Relaxed structures: Hf2CuAl3

Biaxial strain was applied to Hf2CuAl3 in the (001) plane. Positive strain is tensile. Indices refer to the conventional cell of the ordered crystal (Cm). The atoms and the rest of the lattice relaxed, so that the only stress is the imposed one.

Hf2CuAl3 (Cm), -1% biaxial strain in the (001) plane, relaxed in PBEsol (VASP):
{"group": "Cm", "cell": {"a": 9.61, "b": 4.247, "c": 6.227, "beta": 129.2}, "sites": [["Al", "2a", 0.1515, 0, 0.6664], ["Al", "2a", 0.1775, 0, 0.1574], ["Al", "2a", 0.3358, 0.5, 0.8701], ["Cu", "2a", 0.3314, 0.5, 0.2932], ["Hf", "2a", 0.0252, 0.5, 0.2773], ["Hf", "2a", 0.4786, 0, 0.7356]]}

Hf2CuAl3 (Cm), -2% biaxial strain in the (001) plane, relaxed in PBEsol (VASP):
{"group": "Cm", "cell": {"a": 9.513, "b": 4.204, "c": 6.246, "beta": 128.86}, "sites": [["Al", "2a", 0.1501, 0, 0.6674], ["Al", "2a", 0.1774, 0, 0.152], ["Al", "2a", 0.3359, 0.5, 0.8755], ["Cu", "2a", 0.332, 0.5, 0.2911], ["Hf", "2a", 0.0304, 0.5, 0.2831], ["Hf", "2a", 0.4742, 0, 0.7309]]}

Hf2CuAl3 (Cm), -3% biaxial strain in the (001) plane, relaxed in PBEsol (VASP):
{"group": "Cm", "cell": {"a": 9.416, "b": 4.161, "c": 6.27, "beta": 128.49}, "sites": [["Al", "2a", 0.1483, 0, 0.6683], ["Al", "2a", 0.1771, 0, 0.1454], ["Al", "2a", 0.3361, 0.5, 0.8814], ["Cu", "2a", 0.3329, 0.5, 0.2896], ["Hf", "2a", 0.0364, 0.5, 0.29], ["Hf", "2a", 0.4692, 0, 0.7253]]}

Hf2CuAl3 (Cm), -3% biaxial strain in the (001) plane, other dimensions held, relaxed in PBEsol (VASP):
{"group": "Cm", "cell": {"a": 9.415, "b": 4.161, "c": 6.14, "beta": 128.69}, "sites": [["Al", "2a", 0.151, 0, 0.6673], ["Al", "2a", 0.177, 0, 0.1526], ["Al", "2a", 0.3358, 0.5, 0.8739], ["Cu", "2a", 0.3322, 0.5, 0.2938], ["Hf", "2a", 0.0289, 0.5, 0.2811], ["Hf", "2a", 0.4751, 0, 0.7313]]}
